Relaxed structures: Ti

In pure Ti, every Ti atom was replaced by Ni, Sb or Ta. Each began in the structure of Ti, and the atoms and the lattice relaxed within its symmetry.

Sb (Fm-3m), unstable to distortion according to a learned potential, relaxed in PBE (GPAW):
{"group": "Fm-3m", "cell": {"a": 4.783}, "sites": [["Sb", "4a", 0, 0, 0]]}
